Relaxed structures: Ti5Sn

Films of Ti5Sn with (100) faces were cut to different thicknesses. Each has the bulk's composition, and bare surfaces. The in-plane lattice was held at the bulk's, and all atoms relaxed.

The (100) surface of Ti5Sn (Cmmm), 4.0 Å film, relaxed in r2SCAN:
12
Lattice="13.1758 0 0 0 3.9936 0 0 0 15.0053" pbc="T T F"
Sn 0 1.997 6.295
Ti 2.122 0 6.561
Ti 6.588 0 6.641
Ti 11.054 0 6.561
Ti 4.387 1.997 6.666
Ti 8.788 1.997 6.666
Ti 2.201 1.997 8.339
Ti 10.975 1.997 8.339
Ti 0 0 8.364
Ti 4.466 0 8.444
Ti 8.71 0 8.444
Sn 6.588 1.997 8.71

The (100) surface of Ti5Sn (Cmmm), 4.0 Å film, relaxed in PBEsol:
12
Lattice="12.9792 0 0 0 3.9741 0 0 0 15.0053" pbc="T T F"
Sn 0 1.987 6.293
Ti 2.114 0 6.555
Ti 10.865 0 6.555
Ti 6.49 0 6.679
Ti 4.321 1.987 6.68
Ti 8.658 1.987 6.68
Ti 0 0 8.327
Ti 2.169 1.987 8.325
Ti 10.81 1.987 8.325
Ti 4.376 0 8.45
Ti 8.603 0 8.45
Sn 6.49 1.987 8.713

The (100) surface of Ti5Sn (Cmmm), 6.0 Å film, relaxed in r2SCAN:
18
Lattice="13.1758 0 0 0 3.9936 0 0 0 17.0107" pbc="T T F"
Sn 0 1.997 6.363
Ti 6.588 0 6.549
Ti 2.083 0 6.64
Ti 11.093 0 6.64
Ti 4.364 1.997 6.64
Ti 8.812 1.997 6.64
Ti 0 0 8.505
Ti 4.49 0 8.505
Ti 8.686 0 8.505
Ti 2.316 1.997 8.505
Sn 6.588 1.997 8.505
Ti 10.86 1.997 8.505
Ti 2.083 0 10.371
Ti 11.093 0 10.371
Ti 4.364 1.997 10.37
Ti 8.812 1.997 10.37
Ti 6.588 0 10.462
Sn 0 1.997 10.648

The (100) surface of Ti5Sn (Cmmm), 6.0 Å film, relaxed in PBEsol:
18
Lattice="12.9792 0 0 0 3.9741 0 0 0 17.0107" pbc="T T F"
Sn 0 1.987 6.369
Ti 6.49 0 6.566
Ti 2.064 0 6.666
Ti 10.915 0 6.666
Ti 4.288 1.987 6.665
Ti 8.691 1.987 6.665
Ti 0 0 8.505
Ti 4.416 0 8.505
Ti 8.563 0 8.505
Ti 2.258 1.987 8.505
Sn 6.49 1.987 8.505
Ti 10.721 1.987 8.505
Ti 2.064 0 10.345
Ti 10.915 0 10.345
Ti 4.288 1.987 10.345
Ti 8.691 1.987 10.345
Ti 6.49 0 10.444
Sn 0 1.987 10.642

The (100) surface of Ti5Sn (Cmmm), 8.0 Å film, relaxed in r2SCAN:
24
Lattice="13.1758 0 0 0 3.9936 0 0 0 19.016" pbc="T T F"
Sn 0 1.997 6.267
Ti 2.103 0 6.573
Ti 6.588 0 6.588
Ti 11.073 0 6.573
Ti 4.384 1.997 6.643
Ti 8.792 1.997 6.643
Ti 0 0 8.379
Ti 2.273 1.997 8.439
Ti 10.903 1.997 8.439
Ti 4.375 0 8.493
Ti 8.801 0 8.493
Sn 6.588 1.997 8.583
Sn 0 1.997 10.433
Ti 2.213 0 10.523
Ti 10.963 0 10.523
Ti 6.588 0 10.637
Ti 4.315 1.997 10.577
Ti 8.861 1.997 10.577
Ti 0 0 12.428
Ti 4.485 0 12.443
Ti 8.691 0 12.443
Ti 2.204 1.997 12.373
Ti 10.972 1.997 12.373
Sn 6.588 1.997 12.749

The (100) surface of Ti5Sn (Cmmm), 8.0 Å film, relaxed in PBEsol:
24
Lattice="12.9792 0 0 0 3.9741 0 0 0 19.016" pbc="T T F"
Sn 0 1.987 6.279
Ti 2.088 0 6.605
Ti 6.49 0 6.633
Ti 10.891 0 6.605
Ti 4.318 1.987 6.677
Ti 8.661 1.987 6.677
Ti 0 0 8.378
Ti 2.231 1.987 8.443
Ti 10.748 1.987 8.443
Ti 4.313 0 8.515
Ti 8.666 0 8.515
Sn 6.49 1.987 8.6
Sn 0 1.987 10.416
Ti 2.177 0 10.501
Ti 10.803 0 10.501
Ti 6.49 0 10.638
Ti 4.259 1.987 10.573
Ti 8.72 1.987 10.573
Ti 2.171 1.987 12.339
Ti 10.808 1.987 12.339
Ti 0 0 12.383
Ti 4.402 0 12.411
Ti 8.578 0 12.411
Sn 6.49 1.987 12.737
